Orthorhombic HfNbGe4 from first principles

HfNbGe4 was modelled from TiNbGe4 (F222; itself made from TiSi2 by substitution) by replacing Ti by Hf.

How was it computed?
PBE: plane-wave DFT (GPAW), gave the structure
PET-MAD-S 1.6: machine-learned potential, relaxed for itself

Computing times, on virtual CPUs of a shared server
Method | k-points | One run
PBE (GPAW) | 10×10×10 | 2 min on 4 CPUs
SCAN (VASP) | 10×10×10 | not given
PET-MAD-S 1.6 | n/a | under 1 s on 1 CPU
One run is the wall time to compute the 6-atom cell from scratch, at fixed geometry with those k-points, plus any analysis of its bands, orbitals and charges, which differs between methods.

The density of states is a broadened average over interpolated bands, and can be 20% or more from the value at the Fermi level itself.

Where are the atoms?
data_HfNbGe4
_symmetry_space_group_name_H-M 'F222'
_symmetry_Int_Tables_number 22
_cell_length_a 5.163
_cell_length_b 8.832
_cell_length_c 9.039
_cell_angle_alpha 90
_cell_angle_beta 90
_cell_angle_gamma 90
loop_
_atom_site_label
_atom_site_fract_x
_atom_site_fract_y
_atom_site_fract_z
Hf1 0.25 0.25 0.75
Ge1 0 0.1626 0
Ge2 0.25 0.0894 0.25
Nb1 0 0 0.5

What does the calculation predict?
Method | Formation energy (eV/atom) | Volume per atom (Å³) | Bulk modulus (GPa) | Density of states at E_F (states/eV per atom)
PBE | −0.392 | 17.17 | n/a | 0.32
PET-MAD-S 1.6 | −0.383 | 16.77 | 124 | n/a

It has no band gap in PBE.

What is known of its stability?
At 0 K, PET-MAD-S 1.6 finds no imaginary vibration in a supercell of 48 atoms.